Trigonal AuCrTe2 from first principles

This crystal was modelled from AuCrSe2 (P-3m1; itself made from MnSe by substitution) by replacing Se by Te.

How was it computed?
Structure relaxed by PBE in the program VASP. Relaxed separately: the machine-learned potential MACE-MPA-0.

Computing times, on virtual CPUs of a shared server
Method | k-points | One run
PBE (VASP) | 10×10×6 | 2.7 min on 1 CPU
r2SCAN (VASP) | 10×10×6 | 6.1 min on 2 CPUs
MACE-MPA-0 | n/a | under 1 s on 1 CPU
One run is the wall time to compute the 4-atom cell from scratch, at fixed geometry with those k-points, plus any analysis of its bands, orbitals and charges, which differs between methods.

A machine-learned potential finds that this structure, once disturbed, distorts and gains at least 5 meV per atom. The density of states is a broadened average over interpolated bands, and can be 20% or more from the value at the Fermi level itself. The Fermi velocity is from interpolated bands, which at times puts it 10 to 20% too low. Bulk AuCrTe2 was computed with parallel spins. At its relaxed geometry under PBE, the lower of two antiparallel starts ends about 20 meV per magnetic atom lower, so the moment, gap and stability given are not the ground state's.

Where are the atoms?
The crystal is trigonal (P-3m1). Its primitive cell in POSCAR format:
AuCrTe2
1.0
4.3213 0 0
-2.1606 3.7424 0
0 0 5.9016
Cr Te Au
1 2 1
Direct
0 0 0
0.6667 0.3333 0.2203
0.3333 0.6667 0.7797
0 0 0.5

What is known of its stability?
At 0 K, MACE-MPA-0 finds almost no stiffness against one strain.

What does the calculation predict?
Property | Method and value
Formation energy (eV/atom) | PBE gives −0.038, MACE-MPA-0 gives −0.048
Spin moment per atom (μB) | PBE gives 0.80
Volume per atom (Å³) | PBE gives 23.86, MACE-MPA-0 gives 24.00
Density of states at E_F (states/eV per atom) | PBE gives 0.35
Mean Fermi velocity (10⁵ m/s) | PBE gives 5.2

It has no band gap in PBE, and the states at the Fermi level are mainly Cr d and Te p.